Relaxed structures: TiCoGe

Biaxial strain was applied to TiCoGe in the (0001) plane. Positive strain is tensile. Indices refer to the conventional cell of the ordered crystal (P-62m). The atoms and the rest of the lattice relaxed, so that the only stress is the imposed one.

TiCoGe (P-62m), spin-polarized, relaxed in PBE (VASP):
{"group": "P-62m", "cell": {"a": 6.176, "c": 3.754}, "sites": [["Co", "3f", 0, 0.2424, 0], ["Ge", "1b", 0, 0, 0.5], ["Ge", "2c", "1/3", "2/3", 0], ["Ti", "3g", 0, 0.5681, 0.5]]}

TiCoGe (P-62m), -1.5% biaxial strain in the (0001) plane, spin-polarized, relaxed in PBE (VASP):
{"group": "P-62m", "cell": {"a": 6.084, "c": 3.814}, "sites": [["Co", "3f", 0, 0.2407, 0], ["Ge", "1b", 0, 0, 0.5], ["Ge", "2c", "1/3", "2/3", 0], ["Ti", "3g", 0, 0.5629, 0.5]]}

TiCoGe (P-62m), -0.75% biaxial strain in the (0001) plane, spin-polarized, relaxed in PBE (VASP):
{"group": "P-62m", "cell": {"a": 6.13, "c": 3.784}, "sites": [["Co", "3f", 0, 0.2415, 0], ["Ge", "1b", 0, 0, 0.5], ["Ge", "2c", "1/3", "2/3", 0], ["Ti", "3g", 0, 0.5656, 0.5]]}

TiCoGe (P-62m), +0.75% biaxial strain in the (0001) plane, spin-polarized, relaxed in PBE (VASP):
{"group": "P-62m", "cell": {"a": 6.223, "c": 3.721}, "sites": [["Co", "3f", 0, 0.2436, 0], ["Ge", "1b", 0, 0, 0.5], ["Ge", "2c", "1/3", "2/3", 0], ["Ti", "3g", 0, 0.5707, 0.5]]}

TiCoGe (P-62m), +1.5% biaxial strain in the (0001) plane, spin-polarized, relaxed in PBE (VASP):
{"group": "P-62m", "cell": {"a": 6.269, "c": 3.686}, "sites": [["Co", "3f", 0, 0.2449, 0], ["Ge", "1b", 0, 0, 0.5], ["Ge", "2c", "1/3", "2/3", 0], ["Ti", "3g", 0, 0.5735, 0.5]]}

TiCoGe (P-62m), +1.5% biaxial strain in the (0001) plane, other dimensions held, spin-polarized, relaxed in PBE (VASP):
{"group": "P-62m", "cell": {"a": 6.269, "c": 3.754}, "sites": [["Co", "3f", 0, 0.2436, 0], ["Ge", "1b", 0, 0, 0.5], ["Ge", "2c", "1/3", "2/3", 0], ["Ti", "3g", 0, 0.5702, 0.5]]}
